Relaxed structures: CsK2ScP2O8

One point defect at a time was put into CsK2ScP2O8: P vacancy; K vacancy; P interstitial. The perfect cell has 28 atoms. Its lattice was held, and the atoms relaxed.

CsK2ScP2O8 (P-3m1), relaxed in r2SCAN:
{"group": "P-3m1", "cell": {"a": 5.507, "c": 7.863}, "sites": [["Cs", "1a", 0, 0, 0], ["K", "2d", "1/3", "2/3", 0.2571], ["O", "2d", "1/3", "2/3", 0.9125], ["O", "6i", 0.1807, 0.3614, 0.6519], ["P", "2d", "1/3", "2/3", 0.7202], ["Sc", "1b", 0, 0, 0.5]]}

CsK2ScP2O8 (P-3m1), relaxed in PBEsol:
{"group": "P-3m1", "cell": {"a": 5.501, "c": 7.794}, "sites": [["Cs", "1a", 0, 0, 0], ["K", "2d", "1/3", "2/3", 0.2603], ["O", "2d", "1/3", "2/3", 0.9174], ["O", "6i", 0.1799, 0.3597, 0.6529], ["P", "2d", "1/3", "2/3", 0.7226], ["Sc", "1b", 0, 0, 0.5]]}

A neutral P vacancy in CsK2ScP2O8 (P-3m1), 28-atom cell, spin-polarized, relaxed in r2SCAN (doubtful: the cell's symmetry or starting geometry may have kept it from a lower structure):
27
Lattice="5.5066 0 0 -2.7533 4.7689 0 0 0 15.7258" pbc="T T T"
Cs 2.751 4.767 0.041
O 2.751 1.588 0.631
P 2.751 1.588 2.136
O 1.499 0.865 2.698
O 4.003 0.865 2.698
O 2.751 3.034 2.698
K -0.003 3.178 2.794
Sc 2.751 4.767 3.871
O -0.003 1.537 5.224
O -1.424 3.998 5.224
O 1.419 3.998 5.224
K 2.751 1.588 5.725
O -0.003 3.178 6.502
Cs 2.751 4.767 7.854
O 2.751 1.588 8.498
P 2.751 1.588 10.014
K -0.003 3.178 10.236
O 1.49 0.86 10.551
O 4.011 0.86 10.551
O 2.751 3.044 10.551
Sc 2.751 4.767 11.78
O -0.003 1.729 12.925
O -1.257 3.902 12.925
O 1.252 3.902 12.925
P -0.003 3.178 13.494
K 2.751 1.588 13.761
O -0.003 3.178 14.992

A neutral P vacancy in CsK2ScP2O8 (P-3m1), 28-atom cell, spin-polarized, relaxed in PBEsol (doubtful: the cell's symmetry or starting geometry may have kept it from a lower structure):
27
Lattice="5.5012 0 0 -2.7506 4.7642 0 0 0 15.589" pbc="T T T"
Cs 2.748 4.763 0.048
O 2.748 1.587 0.595
P 2.748 1.587 2.106
O 1.49 0.861 2.672
O 4.006 0.861 2.672
O 2.748 3.039 2.672
K -0.003 3.175 2.799
Sc 2.748 4.763 3.853
O -0.003 1.542 5.178
O -1.416 3.991 5.178
O 1.411 3.991 5.178
K 2.748 1.587 5.661
O -0.003 3.175 6.455
Cs 2.748 4.763 7.777
O 2.748 1.587 8.388
P 2.748 1.587 9.91
K -0.003 3.175 10.172
O 1.482 0.856 10.454
O 4.014 0.856 10.454
O 2.748 3.049 10.454
Sc 2.748 4.763 11.678
O -0.003 1.72 12.822
O -1.262 3.902 12.822
O 1.257 3.902 12.822
P -0.003 3.175 13.398
K 2.748 1.587 13.607
O -0.003 3.175 14.904

A neutral K vacancy in CsK2ScP2O8 (P-3m1), 28-atom cell, spin-polarized, relaxed in r2SCAN:
27
Lattice="5.5066 0 0 -2.7533 4.7689 0 0 0 15.7258" pbc="T T T"
Cs -0.001 0 0.155
O 2.753 1.59 0.756
P 2.753 1.59 2.273
O 1.505 0.869 2.821
O 4.001 0.869 2.821
O 2.753 3.031 2.821
Sc 0 0 3.921
O 0 1.717 5.181
O -1.267 3.911 5.181
O 1.266 3.911 5.181
P 0 3.179 5.679
K 2.753 1.59 5.758
O 0 3.179 7.203
Cs 0 0 7.846
O 2.754 1.589 8.49
K 0 3.179 9.897
P 2.754 1.59 10.005
O 1.492 0.862 10.534
O 4.014 0.862 10.535
O 2.753 3.046 10.534
Sc 0 0 11.744
O 0.001 1.725 12.905
O -1.259 3.906 12.904
O 1.26 3.906 12.905
P 0.001 3.179 13.441
K 2.754 1.589 13.814
O 0 3.179 14.949

A neutral K vacancy in CsK2ScP2O8 (P-3m1), 28-atom cell, spin-polarized, relaxed in PBEsol:
27
Lattice="5.5012 0 0 -2.7506 4.7642 0 0 0 15.589" pbc="T T T"
Cs 0 0 0.162
O 2.75 1.588 0.714
P 2.75 1.588 2.236
O 1.497 0.865 2.793
O 4.003 0.865 2.793
O 2.75 3.036 2.793
Sc -0.001 0 3.888
O -0.001 1.707 5.145
O -1.273 3.911 5.145
O 1.272 3.911 5.145
P -0.001 3.176 5.648
K 2.75 1.588 5.681
O 0 3.176 7.178
Cs 0 0 7.781
O 2.751 1.588 8.379
K 0 3.176 9.829
P 2.751 1.588 9.901
O 1.484 0.857 10.437
O 4.017 0.857 10.437
O 2.751 3.05 10.437
Sc 0.001 0 11.641
O 0.001 1.715 12.8
O -1.264 3.906 12.799
O 1.266 3.906 12.8
P 0.001 3.176 13.342
K 2.752 1.587 13.662
O 0 3.176 14.857

A neutral P interstitial in CsK2ScP2O8 (P-3m1), 28-atom cell, spin-polarized, relaxed in r2SCAN:
29
Lattice="5.5066 0 0 -2.7533 4.7689 0 0 0 15.7258" pbc="T T T"
O -0.122 4.065 0.079
Cs 2.664 4.515 0.38
O 2.993 1.776 0.925
P 2.785 1.579 2.394
K -0.017 3.14 2.583
O 1.476 0.823 2.742
O 3.973 0.795 3.012
O 2.718 2.966 3.094
Sc 0.056 0.008 4.074
O -1.114 3.972 5.148
O 0.131 1.79 5.154
O 1.375 3.957 5.361
K 2.865 1.634 5.758
P 0.085 3.212 5.772
O -0.06 3.142 7.262
Cs -2.656 4.742 7.777
O 2.616 1.663 8.319
P 2.757 1.51 9.81
K 0.046 3.071 9.761
O 4.054 0.738 10.143
O 1.557 0.714 10.387
O 2.804 2.906 10.485
Sc 2.703 4.726 11.459
O -0.191 1.838 12.34
O 1.046 4.051 12.542
O -1.454 3.999 12.885
P -0.141 3.204 13.02
K 2.753 1.458 13.91
P 0.091 2.719 15.074

A neutral P interstitial in CsK2ScP2O8 (P-3m1), 28-atom cell, spin-polarized, relaxed in PBEsol:
29
Lattice="5.5012 0 0 -2.7506 4.7642 0 0 0 15.589" pbc="T T T"
O -0.129 4.076 0.122
Cs 2.66 4.506 0.343
O 3.009 1.793 0.868
P 2.786 1.588 2.342
K -0.015 3.15 2.589
O 1.467 0.832 2.69
O 3.975 0.8 2.972
O 2.715 2.983 3.046
Sc 0.058 0.017 4.028
O 0.135 1.786 5.11
O -1.116 3.978 5.097
O 1.384 3.963 5.318
K 2.865 1.637 5.678
P 0.086 3.215 5.734
O -0.068 3.144 7.229
Cs -2.643 4.736 7.709
O 2.602 1.654 8.212
P 2.753 1.504 9.71
K 0.047 3.065 9.709
O 4.058 0.73 10.046
O 1.549 0.709 10.301
O 2.805 2.909 10.384
Sc 2.699 4.71 11.363
O -0.199 1.802 12.266
O 1.045 4.028 12.433
O -1.464 3.983 12.791
P -0.144 3.183 12.936
K 2.739 1.447 13.782
P 0.096 2.712 14.997
